Trigonal InGaBiCl from first principles

This crystal was modelled from InGaSbBr (P3m1; itself made from GaSe by substitution) by replacing Br by Cl, then replacing Sb by Bi.

How was it computed?
The geometry is from rev-vdW-DF2 (VASP, 450 eV cutoff) under symmetry constraints.

Computing times, on virtual CPUs of a shared server
Method | k-points | One run
rev-vdW-DF2 (VASP) | 13×13×2 | 3.1 min on 16 CPUs
r2SCAN (VASP) | 13×13×2 | 38 min on 4 CPUs
One run is the wall time to compute the 8-atom cell from scratch, at fixed geometry with those k-points, plus any analysis of its bands, orbitals and charges, which differs between methods.

A machine-learned potential finds that this structure, once disturbed, distorts and gains at least 94 meV per atom. The density of states is a broadened average over interpolated bands, and can be 20% or more from the value at the Fermi level itself.

Where are the atoms?
The crystal is trigonal (P3m1). Its primitive cell in fractional coordinates:
a, b, c = 3.715, 3.715, 20.078 Å; α, β, γ = 90°, 90°, 120°
Ga 0 0 0.9035
Ga 0.6667 0.3333 0.5718
Cl 0.6667 0.3333 0.8231
Cl 0.6667 0.3333 0.1806
In 0 0 0.0874
In 0.6667 0.3333 0.4397
Bi 0.3333 0.6667 0.6636
Bi 0.3333 0.6667 0.3304

What does the calculation predict?
Method | Formation energy (eV/atom) | Volume per atom (Å³) | Density of states at E_F (states/eV per atom)
rev-vdW-DF2 | −0.281 | 30.00 | 0.34

It has no band gap in rev-vdW-DF2.